Computed properties of Li2TiTa (Pmm2)

Li2TiTa was derived from Li2ScTa (Pmm2; itself made from HfZr by substitution) by replacing Sc by Ti.

PBEsol: plane-wave DFT (VASP), gave the structure
SevenNet-l3i5: machine-learned potential, relaxed for itself

Computing times, on virtual CPUs of a shared server
Method | k-points | One run
PBEsol (VASP) | 13×7×7 | not given
r2SCAN (Quantum ESPRESSO) | 13×7×7 | 4 min on 4 CPUs
SevenNet-l3i5 | n/a | under 1 s on 1 CPU
One run is the wall time to compute the 4-atom cell from scratch, at fixed geometry with those k-points, plus any analysis of its bands, orbitals and charges, which differs between methods.

The density of states is a broadened average over interpolated bands, and can be 20% or more from the value at the Fermi level itself. The Fermi velocity is from interpolated bands, which at times puts it 10 to 20% too low.

Property | PBEsol | SevenNet-l3i5
Formation energy (eV/atom) | 0.340 | 0.356
Volume per atom (Å³) | 16.72 | 17.33
Density of states at E_F (states/eV per atom) | 0.68 | n/a
Mean Fermi velocity (10⁵ m/s) | 4.1 | n/a

It has no band gap in PBEsol, and the states at the Fermi level are mainly Ti d and Ta d.

At 0 K, SevenNet-l3i5 finds almost no stiffness against one strain. In PBEsol it is unstable against its elements.

data_Li2TiTa
_symmetry_space_group_name_H-M 'Pmm2'
_symmetry_Int_Tables_number 25
_cell_length_a 2.712
_cell_length_b 5.232
_cell_length_c 4.712
_cell_angle_alpha 90
_cell_angle_beta 90
_cell_angle_gamma 90
loop_
_atom_site_label
_atom_site_fract_x
_atom_site_fract_y
_atom_site_fract_z
Li1 0 0 0.9953
Li2 0.5 0 0.5034
Ti1 0.5 0.5 0.1691
Ta1 0 0.5 0.6655